WSiC2 (Pm)

WSiC2 was modelled from TaSiC2 (Pm; itself made from SiC by substitution) by replacing Ta by W.

LDA: plane-wave DFT (Quantum ESPRESSO), gave the structure
PET-MAD-S 1.6: machine-learned potential, relaxed for itself

Computing times, on virtual CPUs of a shared server
Method | k-points | One run
LDA (Quantum ESPRESSO) | 5×10×2 | 3 min on 16 CPUs
r2SCAN (GPAW) | 5×10×2 | not given
PET-MAD-S 1.6 | n/a | under 1 s on 1 CPU
One run is the wall time to compute the 20-atom cell from scratch, at fixed geometry with those k-points, plus any analysis of its bands, orbitals and charges, which differs between methods.

The density of states is a broadened average over interpolated bands, and can be 20% or more from the value at the Fermi level itself. The formation energy's elemental references include diamond-cubic C.

Method | Formation energy (eV/atom) | Volume per atom (Å³) | Bulk modulus (GPa) | Density of states within 0.4 eV of E_F (states/eV per atom)
LDA | 0.300 | 11.30 | n/a | 0.34
PET-MAD-S 1.6 | 0.235 | 11.55 | 236 | n/a

It has no band gap in LDA, and the states at the Fermi level are mainly W d.

At 0 K, PET-MAD-S 1.6 finds it unstable, with imaginary vibration in a supercell of 40 atoms (down to 38i cm⁻¹). In LDA it is unstable against its elements.

The crystal is monoclinic (Pm). Its primitive cell in POSCAR format:
WSiC2
1.0
0 5.6129 -0.0492
3.0966 0 0
0 0.4018 -13.0104
C Si W
10 5 5
Direct
0.9635 0 0.9476
0.1973 0.5 0.3291
0.3814 0 0.1484
0.9756 0 0.5625
0.3196 0 0.7571
0.5017 0.5 0.9434
0.6909 0 0.3416
0.8141 0.5 0.1416
0.5372 0.5 0.5736
0.8243 0.5 0.7586
0.9859 0 0.8027
0.4893 0.5 0.7976
0.8127 0.5 0.9991
0.6851 0 0.2005
0.8433 0.5 0.6156
0.0256 0 0.4028
0.3038 0 0.9986
0.1653 0.5 0.1787
0.3267 0 0.5871
0.4902 0.5 0.4138